Computed properties of ZnAlGaSiAs4 (I-4)

This crystal was built from ZnGa2SiAs4 (I-42m) by replacing 50% of the Ga by Al in an ordered pattern.

HSE06: hybrid DFT (our DFT code), gave the structure
r2SCAN: meta-GGA DFT (our DFT code), relaxed for itself
SevenNet-0+D3(BJ): machine-learned potential, relaxed for itself

Computing times, on virtual CPUs of a shared AMD EPYC server
Method | k-points | One run
HSE06 (our DFT code) | 6×6×6 | 60 s on 6 CPUs
r2SCAN (our DFT code) | 6×6×6 | 66 s on 1 CPU
TASK (VASP) | 6×6×6 | not given
rSCAN (GPAW) | 6×6×6 | not given
DD-RSH-CAM (our DFT code) | 4×4×4 | 82 s on 2 CPUs
SevenNet-0+D3(BJ) | n/a | under 1 s on 1 CPU
One run is the wall time to compute the 8-atom cell from scratch, at fixed geometry with those k-points, plus any analysis of its bands, orbitals and charges, which differs between methods. One run of DD-RSH-CAM (our DFT code) leaves out the run for its permittivity.

Band gap (eV): HSE06 gives 1.93, r2SCAN gives 1.60
Formation energy (eV/atom): HSE06 gives −0.413, r2SCAN gives −0.410, SevenNet-0+D3(BJ) gives −0.264
Volume per atom (Å³): HSE06 gives 22.31, r2SCAN gives 22.14, SevenNet-0+D3(BJ) gives 22.26
Bulk modulus (GPa): HSE06 gives 75, r2SCAN gives 75, SevenNet-0+D3(BJ) gives 67

In HSE06 the gap is direct. rVV10 in our DFT code disagrees on the band gap, giving 0.66 eV. All-electron PBEsol in the program FLEUR disagrees on the band gap, giving 1.08 eV.

At 0 K, PBEsol in the program VASP finds no imaginary vibration at the zone centre.

The crystal is tetragonal (I-4). Its primitive cell in POSCAR format:
ZnAlGaSiAs4
1.0
-2.8294 2.8294 5.5731
2.8294 -2.8294 5.5731
2.8294 2.8294 -5.5731
Si Zn Al Ga As
1 1 1 1 4
Direct
0.5 0.5 0
0 0 0
0.25 0.75 0.5
0.75 0.25 0.5
0.1364 0.6195 0.0004
0.3805 0.3809 0.5169
0.6191 0.136 0.9996
0.864 0.8636 0.4831